Computed properties of In2FBr (P4/mmm)

In2FBr was built from Tl2ClBr (R-3m; itself made from NaCl by substitution) by rearranging the Cl and Br atoms into a pattern of space group P4/mmm, then replacing Cl by F, then replacing Tl by In.

Structure relaxed by PBEsol in the program ABINIT. Relaxed separately: the machine-learned potential PET-MAD-S 1.6.

Computing times, on virtual CPUs of a shared server
Method | k-points | One run
PBEsol (ABINIT) | 6×6×5 | 2.4 min on 8 CPUs
PET-MAD-S 1.6 | n/a | under 1 s on 1 CPU
One run is the wall time to compute the 4-atom cell from scratch, at fixed geometry with those k-points, plus any analysis of its bands, orbitals and charges, which differs between methods.

A machine-learned potential finds that this structure, once disturbed, distorts and gains at least 206 meV per atom. The formation energy's elemental references include the Br2 molecule.

data_In2FBr
_symmetry_space_group_name_H-M 'P4/mmm'
_symmetry_Int_Tables_number 123
_cell_length_a 4.328
_cell_length_b 4.328
_cell_length_c 6.177
_cell_angle_alpha 90
_cell_angle_beta 90
_cell_angle_gamma 90
loop_
_atom_site_label
_atom_site_fract_x
_atom_site_fract_y
_atom_site_fract_z
F1 0 0 0
Br1 0.5 0.5 0.5
In1 0 0 0.5
In2 0.5 0.5 0

Method | Band gap (eV) | Formation energy (eV/atom) | Volume per atom (Å³) | Bulk modulus (GPa)
PBEsol | 0.10 | −0.907 | 28.93 | n/a
PET-MAD-S 1.6 | n/a | −1.035 | 29.86 | 21

The PBEsol gap is so narrow that the bands may be crossed or inverted.

At 0 K, PET-MAD-S 1.6 finds it unstable, with imaginary vibration at the zone centre (down to 153i cm⁻¹).